Computed properties of Be3CdMg3S7 (R3m)

Be3CdMg3S7 was built from Be3CdZn3S7 (R3m; itself made from ZnS by substitution) by replacing Zn by Mg.

How was it computed?
We optimised the atoms and lattice with plane-wave r2SCAN in VASP, keeping the symmetry. We then ran the hybrid HSE06 (VASP) on the result. For comparison we relaxed it with PBEsol (VASP).

Computing times, on virtual CPUs of a shared Intel Xeon server
Method | k-points | One run
r2SCAN (VASP) | 10×10×10 | 8.4 min on 16 CPUs
PBEsol (VASP) | 10×10×10 | 3.3 min on 8 CPUs
HSE06 (VASP) | 4×4×4 | 16 min on 16 CPUs
One run is the wall time to compute the 14-atom cell from scratch, at fixed geometry with those k-points, plus any analysis of its bands, orbitals and charges, which differs between methods. Semilocal runs correct the energies, forces and stresses of HSE06 (VASP) for a coarse k-mesh, and a single run's time leaves them out.

The formation energy's elemental references include the S8 molecule. The HSE06 k-mesh is coarse, which can put its gap about 0.1 eV off.

What does the calculation predict?
Property | r2SCAN | HSE06 | PBEsol
Band gap (eV) | 2.81 | 3.35 | 2.22
Formation energy (eV/atom) | −1.228 | n/a | −1.047
Volume per atom (Å³) | 19.35 | n/a | 19.08

In r2SCAN the gap is direct; the valence edge is mainly S p; the conduction edge is mainly S s and Cd s.

What is known of its stability?
At 0 K, the machine-learned potential PET-OMAD-S finds no imaginary vibration in a supercell of 56 atoms.

Where are the atoms?
data_Be3CdMg3S7
_symmetry_space_group_name_H-M 'R3m'
_symmetry_Int_Tables_number 160
_cell_length_a 3.766
_cell_length_b 3.766
_cell_length_c 66.169
_cell_angle_alpha 90
_cell_angle_beta 90
_cell_angle_gamma 120
loop_
_atom_site_label
_atom_site_fract_x
_atom_site_fract_y
_atom_site_fract_z
Be1 0 0 0.4324
Be2 0 0 0.8584
Be3 0 0 0.5661
S1 0 0 0.0375
S2 0 0 0.7559
S3 0 0 0.4638
S4 0 0 0.182
S5 0 0 0.8899
S6 0 0 0.5974
S7 0 0 0.3196
Mg1 0 0 0.0009
Mg2 0 0 0.7191
Mg3 0 0 0.1451
Cd1 0 0 0.2818

Mg has 4 S at 2.38 to 2.44 Å; Be has 4 S at 2.07 to 2.27 Å; Cd has 4 S at 2.47 to 2.50 Å.